Relaxed structures: GeSiO4

One point defect at a time was put into GeSiO4: O vacancy (site 1 of 4); Si-on-Ge antisite; H interstitial. The perfect cell has 24 atoms. Its lattice was held, and the atoms relaxed.

GeSiO4 (Pc), relaxed in PBE (VASP):
{"group": "Pc", "cell": {"a": 5.109, "b": 7.164, "c": 5.22, "beta": 90.78}, "sites": [["Ge", "2a", 0.4985, 0.3724, 0.9573], ["O", "2a", 0.3104, 0.178, 0.0422], ["O", "2a", 0.4298, 0.4222, 0.6318], ["O", "2a", 0.8293, 0.314, 0.0084], ["O", "2a", 0.9323, 0.026, 0.3166], ["Si", "2a", 0.9998, 0.1222, 0.0438]]}

A neutral O vacancy (site 1 of 4) in GeSiO4 (Pc), 24-atom cell, relaxed in PBE (VASP):
23
Lattice="-5.0729 0 -5.1846 5.1439 0 -5.2551 5.1084 -7.164 -0.0353" pbc="T T T"
O 2.172 -3.082 -9.572
O -0.369 -0.167 -9.183
Ge 2.584 -2.613 -7.926
Si 0.003 -0.866 -7.757
O -0.787 -2.289 -7.625
O 1.607 -1.185 -7.6
O 2.238 -3.97 -6.852
O 4.689 -7.009 -6.593
Ge 7.757 -4.29 -5.585
O 6.731 -5.724 -5.484
Si -0.015 -6.292 -5.158
Si 5.209 -6.26 -5.242
Ge 2.563 -4.533 -5.213
O -0.852 -4.885 -5.054
O 1.583 -5.972 -4.992
O 4.243 -4.972 -4.937
O 2.095 -3.328 -4.017
O 0.08 -0.146 -3.967
O -0.864 -2.19 -2.505
Si 0.112 -0.875 -2.513
Ge 2.601 -2.834 -2.384
O 1.614 -1.386 -2.117
O 4.735 -6.966 -1.421

A neutral Si-on-Ge antisite in GeSiO4 (Pc), 24-atom cell, relaxed in PBE (VASP):
24
Lattice="-5.0729 0 -5.1846 5.1439 0 -5.2551 5.1084 -7.164 -0.0353" pbc="T T T"
O 2.232 -3.07 -9.732
O 4.789 -6.967 -8.846
Ge 2.562 -2.677 -8.045
O 4.237 -2.224 -7.807
O 1.555 -1.307 -7.629
Si -0.019 -0.871 -7.622
O 2.226 -4.116 -7.077
O -0.354 -0.173 -6.195
Ge 7.714 -4.481 -5.527
Ge 2.608 -4.481 -5.392
O 6.751 -5.9 -5.165
O -0.817 -4.912 -5.22
O 4.299 -4.908 -5.183
Si 5.165 -6.291 -5.056
Si 0.055 -6.281 -5.003
O 1.639 -5.871 -4.946
O 2.29 -3.058 -4.409
O 4.878 -6.993 -3.622
Si 2.567 -2.669 -2.84
O 4.108 -2.186 -2.615
O 1.587 -1.43 -2.449
Si 0.045 -0.905 -2.401
O 2.286 -4.012 -1.942
O -0.249 -0.185 -0.977

A neutral H interstitial in GeSiO4 (Pc), 24-atom cell, relaxed in PBE (VASP):
25
Lattice="-5.0729 0 -5.1846 5.1439 0 -5.2551 5.1084 -7.164 -0.0353" pbc="T T T"
O 2.284 -2.97 -9.784
O 4.892 -6.902 -8.702
Ge 2.621 -2.635 -8.068
O -0.824 -2.216 -7.811
O 4.304 -2.213 -7.704
O 1.65 -1.265 -7.531
Si 0.062 -0.872 -7.527
O 2.294 -4.198 -7.264
O -0.328 -0.246 -6.075
Ge 2.639 -4.447 -5.547
Ge 7.651 -4.565 -5.363
O 4.314 -4.913 -5.24
O -0.83 -4.894 -5.087
Si 5.096 -6.322 -4.94
Si 0.088 -6.231 -4.888
O 6.707 -6.004 -4.876
O 1.659 -5.736 -4.821
O 2.324 -2.87 -4.784
O 4.615 -6.923 -3.502
Ge 2.553 -2.527 -3.041
H 1.964 -4.92 -2.583
O 1.601 -1.137 -2.498
Si 0.002 -0.814 -2.32
O 2.165 -4.137 -2.005
O -0.217 -0.142 -0.855
